Relaxed structures: Mo3Pt

In Mo3Pt, one Pt atom in 8 was replaced by Cu, Pd or Ag. All runs used one cell of 32 atoms, in which the atoms and the lattice relaxed.

Mo3Pt (Pm-3n), relaxed in r2SCAN+SOC:
{"group": "Pm-3n", "cell": {"a": 4.984}, "sites": [["Mo", "6d", 0, 0.25, 0.5], ["Pt", "2a", 0, 0, 0]]}

Cu substituting for Pt in Mo3Pt (Pm-3n), 1 in 8, relaxed in r2SCAN:
{"group": "Im-3", "cell": {"a": 9.946}, "sites": [["Cu", "2a", 0, 0, 0], ["Mo", "24g", 0, 0.1235, 0.2457], ["Mo", "24g", 0, 0.3753, 0.2506], ["Pt", "6b", 0, 0, 0.5], ["Pt", "8c", 0.25, 0.25, 0.25]]}

Cu substituting for Pt in Mo3Pt (Pm-3n), 1 in 8, relaxed in PBEsol:
{"group": "Im-3", "cell": {"a": 9.889}, "sites": [["Cu", "2a", 0, 0, 0], ["Mo", "24g", 0, 0.1237, 0.2462], ["Mo", "24g", 0, 0.375, 0.2505], ["Pt", "6b", 0, 0, 0.5], ["Pt", "8c", 0.25, 0.25, 0.25]]}

Cu substituting for Pt in Mo3Pt (Pm-3n), 1 in 8, relaxed in r2SCAN+SOC:
{"group": "Im-3", "cell": {"a": 9.945}, "sites": [["Cu", "2a", 0, 0, 0], ["Mo", "24g", 0, 0.1235, 0.2457], ["Mo", "24g", 0, 0.3752, 0.2506], ["Pt", "6b", 0, 0, 0.5], ["Pt", "8c", 0.25, 0.25, 0.25]]}

Cu substituting for Pt in Mo3Pt (Pm-3n), 1 in 8, relaxed in HSE06:
{"group": "Im-3", "cell": {"a": 9.895}, "sites": [["Cu", "2a", 0, 0, 0], ["Mo", "24g", 0, 0.1232, 0.2461], ["Mo", "24g", 0, 0.3757, 0.2505], ["Pt", "6b", 0, 0, 0.5], ["Pt", "8c", 0.25, 0.25, 0.25]]}

Pd substituting for Pt in Mo3Pt (Pm-3n), 1 in 8, relaxed in r2SCAN:
{"group": "Im-3", "cell": {"a": 9.966}, "sites": [["Mo", "24g", 0, 0.1246, 0.2496], ["Mo", "24g", 0, 0.3751, 0.2502], ["Pd", "2a", 0, 0, 0], ["Pt", "6b", 0, 0, 0.5], ["Pt", "8c", 0.25, 0.25, 0.25]]}

Pd substituting for Pt in Mo3Pt (Pm-3n), 1 in 8, relaxed in PBEsol:
{"group": "Im-3", "cell": {"a": 9.909}, "sites": [["Mo", "24g", 0, 0.1247, 0.2497], ["Mo", "24g", 0, 0.3749, 0.2501], ["Pd", "2a", 0, 0, 0], ["Pt", "6b", 0, 0, 0.5], ["Pt", "8c", 0.25, 0.25, 0.25]]}

Pd substituting for Pt in Mo3Pt (Pm-3n), 1 in 8, relaxed in r2SCAN+SOC:
{"group": "Im-3", "cell": {"a": 9.964}, "sites": [["Mo", "24g", 0, 0.1247, 0.2496], ["Mo", "24g", 0, 0.375, 0.2501], ["Pd", "2a", 0, 0, 0], ["Pt", "6b", 0, 0, 0.5], ["Pt", "8c", 0.25, 0.25, 0.25]]}

Pd substituting for Pt in Mo3Pt (Pm-3n), 1 in 8, relaxed in HSE06:
{"group": "Im-3", "cell": {"a": 9.912}, "sites": [["Mo", "24g", 0, 0.1244, 0.2496], ["Mo", "24g", 0, 0.3752, 0.2502], ["Pd", "2a", 0, 0, 0], ["Pt", "6b", 0, 0, 0.5], ["Pt", "8c", 0.25, 0.25, 0.25]]}

Ag substituting for Pt in Mo3Pt (Pm-3n), 1 in 8, relaxed in r2SCAN:
{"group": "Im-3", "cell": {"a": 9.977}, "sites": [["Ag", "2a", 0, 0, 0], ["Mo", "24g", 0, 0.1252, 0.2511], ["Mo", "24g", 0, 0.3751, 0.2504], ["Pt", "6b", 0, 0, 0.5], ["Pt", "8c", 0.25, 0.25, 0.25]]}

Ag substituting for Pt in Mo3Pt (Pm-3n), 1 in 8, relaxed in PBEsol:
{"group": "Im-3", "cell": {"a": 9.919}, "sites": [["Ag", "2a", 0, 0, 0], ["Mo", "24g", 0, 0.1251, 0.2512], ["Mo", "24g", 0, 0.3751, 0.2504], ["Pt", "6b", 0, 0, 0.5], ["Pt", "8c", 0.25, 0.25, 0.25]]}

Ag substituting for Pt in Mo3Pt (Pm-3n), 1 in 8, relaxed in r2SCAN+SOC:
{"group": "Im-3", "cell": {"a": 9.975}, "sites": [["Ag", "2a", 0, 0, 0], ["Mo", "24g", 0, 0.1253, 0.251], ["Mo", "24g", 0, 0.375, 0.2503], ["Pt", "6b", 0, 0, 0.5], ["Pt", "8c", 0.25, 0.25, 0.25]]}

Ag substituting for Pt in Mo3Pt (Pm-3n), 1 in 8, relaxed in HSE06:
{"group": "Im-3", "cell": {"a": 9.924}, "sites": [["Ag", "2a", 0, 0, 0], ["Mo", "24g", 0, 0.1251, 0.2512], ["Mo", "24g", 0, 0.3752, 0.2504], ["Pt", "6b", 0, 0, 0.5], ["Pt", "8c", 0.25, 0.25, 0.25]]}
